Relaxed structures: CaLaSn6

Biaxial strain was applied to CaLaSn6 in the (110) plane. Positive strain is tensile. The atoms and the rest of the lattice relaxed, so that the only stress is the imposed one.

CaLaSn6 (P4/mmm), -2% biaxial strain in the (110) plane, relaxed in PBEsol (VASP):
{"group": "Cmmm", "cell": {"a": 6.536, "b": 6.768, "c": 9.206}, "sites": [["Ca", "2a", 0, 0, 0], ["La", "2d", 0, 0, 0.5], ["Sn", "2b", 0, 0.5, 0], ["Sn", "2c", 0, 0.5, 0.5], ["Sn", "8m", 0.25, 0.25, 0.2449]]}

CaLaSn6 (P4/mmm), -1% biaxial strain in the (110) plane, relaxed in PBEsol (VASP):
{"group": "Cmmm", "cell": {"a": 6.603, "b": 6.713, "c": 9.3}, "sites": [["Ca", "2a", 0, 0, 0], ["La", "2d", 0, 0, 0.5], ["Sn", "2b", 0, 0.5, 0], ["Sn", "2c", 0, 0.5, 0.5], ["Sn", "8m", 0.25, 0.25, 0.2452]]}

CaLaSn6 (P4/mmm), +1% biaxial strain in the (110) plane, relaxed in PBEsol (VASP):
{"group": "Cmmm", "cell": {"a": 6.629, "b": 6.736, "c": 9.488}, "sites": [["Ca", "2a", 0, 0, 0], ["La", "2d", 0, 0, 0.5], ["Sn", "2b", 0, 0.5, 0], ["Sn", "2c", 0, 0.5, 0.5], ["Sn", "8m", 0.25, 0.25, 0.2457]]}

CaLaSn6 (P4/mmm), +2% biaxial strain in the (110) plane, relaxed in PBEsol (VASP):
{"group": "Cmmm", "cell": {"a": 6.59, "b": 6.803, "c": 9.582}, "sites": [["Ca", "2a", 0, 0, 0], ["La", "2d", 0, 0, 0.5], ["Sn", "2b", 0, 0.5, 0], ["Sn", "2c", 0, 0.5, 0.5], ["Sn", "8m", 0.25, 0.25, 0.2458]]}

CaLaSn6 (P4/mmm), +2% biaxial strain in the (110) plane, other dimensions held, relaxed in PBEsol (VASP):
{"group": "Cmmm", "cell": {"a": 6.669, "b": 6.803, "c": 9.582}, "sites": [["Ca", "2a", 0, 0, 0], ["La", "2d", 0, 0, 0.5], ["Sn", "2b", 0, 0.5, 0], ["Sn", "2c", 0, 0.5, 0.5], ["Sn", "8m", 0.25, 0.25, 0.246]]}
